Relaxed structures: CaCu2Zn3

One point defect at a time was put into CaCu2Zn3: Ca vacancy; Cu vacancy. The perfect cell has 36 atoms. Its lattice was held, and the atoms relaxed.

A neutral Ca vacancy in CaCu2Zn3 (P6/mmm), 36-atom cell, relaxed in r2SCAN:
{"group": "R-3m", "cell": {"a": 9.083, "c": 24.342}, "sites": [["Ca", "3b", 0, 0, 0.5], ["Ca", "6c", 0, 0, 0.1649], ["Ca", "6c", 0, 0, 0.3326], ["Cu", "18f", 0, 0.3111, 0], ["Cu", "18g", 0, 0.3322, 0.5], ["Zn", "18h", 0.0002, 0.5001, 0.0803], ["Zn", "18h", 0.004, 0.502, 0.2494], ["Zn", "18h", 0.0041, 0.5021, 0.4176]]}

A neutral Ca vacancy in CaCu2Zn3 (P6/mmm), 36-atom cell, relaxed in PBEsol:
{"group": "R-3m", "cell": {"a": 9.007, "c": 24.288}, "sites": [["Ca", "3b", 0, 0, 0.5], ["Ca", "6c", 0, 0, 0.1655], ["Ca", "6c", 0, 0, 0.3327], ["Cu", "18f", 0, 0.3115, 0], ["Cu", "18g", 0, 0.3317, 0.5], ["Zn", "18h", 0.0002, 0.5001, 0.0801], ["Zn", "18h", 0.0031, 0.5015, 0.2494], ["Zn", "18h", 0.0033, 0.5016, 0.4177]]}

A neutral Cu vacancy in CaCu2Zn3 (P6/mmm), 36-atom cell, relaxed in r2SCAN:
{"group": "R32", "cell": {"a": 9.083, "c": 24.342}, "sites": [["Ca", "9d", 0, 0.6765, 0], ["Ca", "9e", 0, 0.6665, 0.5], ["Cu", "3b", 0, 0, 0.5], ["Cu", "6c", 0, 0, 0.1654], ["Cu", "6c", 0, 0, 0.3325], ["Cu", "9d", 0, 0.3443, 0], ["Cu", "9e", 0, 0.3301, 0.5], ["Zn", "18f", 0.0001, 0.1664, 0.0822], ["Zn", "18f", 0.0006, 0.1672, 0.7506], ["Zn", "18f", 0.0008, 0.1664, 0.5838]]}

A neutral Cu vacancy in CaCu2Zn3 (P6/mmm), 36-atom cell, relaxed in PBEsol:
{"group": "R32", "cell": {"a": 9.007, "c": 24.288}, "sites": [["Ca", "9d", 0, 0.6666, 0], ["Ca", "9e", 0, 0.6763, 0.5], ["Cu", "3a", 0, 0, 0], ["Cu", "6c", 0, 0, 0.1675], ["Cu", "6c", 0, 0, 0.3348], ["Cu", "9d", 0, 0.3309, 0], ["Cu", "9e", 0, 0.3451, 0.5], ["Zn", "18f", 0.0001, 0.1661, 0.5818], ["Zn", "18f", 0.0004, 0.167, 0.2507], ["Zn", "18f", 0.0006, 0.1664, 0.0837]]}
